Computed properties of La2PdGa10 (I4/mmm)

The starting structure is a calculated one, made by putting other elements into a structure from the Materials Project or the Crystallography Open Database and relaxing it with the learned potential PET-OMat.

r2SCAN: meta-GGA DFT (our DFT code), gave the structure
HSE06: hybrid DFT (our DFT code), at the r2SCAN geometry
PBEsol: plane-wave DFT (our DFT code), relaxed for itself
PET-OMat-S: machine-learned potential, relaxed for itself

Computing times, on virtual CPUs of a shared AMD EPYC server
Method | k-points | One run
r2SCAN (our DFT code) | 7×7×7 | 93 s on 1 CPU
r2SCAN (VASP) | 7×7×7 | not given
PBEsol (our DFT code) | 7×7×7 | 57 s on 1 CPU
HSE06 (our DFT code) | 7×7×7 | 50 s on 16 CPUs
PET-OMat-S | n/a | under 1 s on 1 CPU
One run is the wall time to compute the 13-atom cell from scratch, at fixed geometry with those k-points, plus any analysis of its bands, orbitals and charges, which differs between methods.

HSE06 tends to make a metal's bands too wide and its moments too large, so a GGA is often nearer to measurement. The density of states is a broadened average over interpolated bands, and can be 20% or more from the value at the Fermi level itself.

The crystal is tetragonal (I4/mmm). Its primitive cell in extended XYZ format, in Å:
13
Lattice="0 -4.4138 0 -4.4138 0 0 2.2069 -2.2069 -13.0318" pbc="T T T"
Ga -2.207 -4.414 -6.516
Ga 0 -2.207 -6.516
Ga -2.207 -2.207 -5.16
Ga 0 -4.414 -7.872
Ga -2.207 -2.207 -2.713
Ga 0 -4.414 -10.318
Ga -2.207 -4.414 -11.708
Ga 0 -2.207 -1.324
Ga 0 -2.207 -11.708
Ga -2.207 -4.414 -1.324
Pd 0 0 0
La -2.207 -2.207 -9.266
La 0 -4.414 -3.766

At 0 K, PBEsol finds no imaginary vibration at the zone centre.

Property | r2SCAN | HSE06 | PBEsol | PET-OMat-S
Formation energy (eV/atom) | −0.587 | n/a | −0.562 | −0.518
Volume per atom (Å³) | 19.53 | n/a | 19.10 | 20.22
Bulk modulus (GPa) | n/a | n/a | 82 | 66
Density of states within 0.4 eV of E_F (states/eV per atom) | 0.27 | 0.23 | 0.29 | n/a
Highest phonon at Γ (cm⁻¹) | n/a | n/a | 253 | 234

It has no band gap in r2SCAN. It has none in HSE06 either.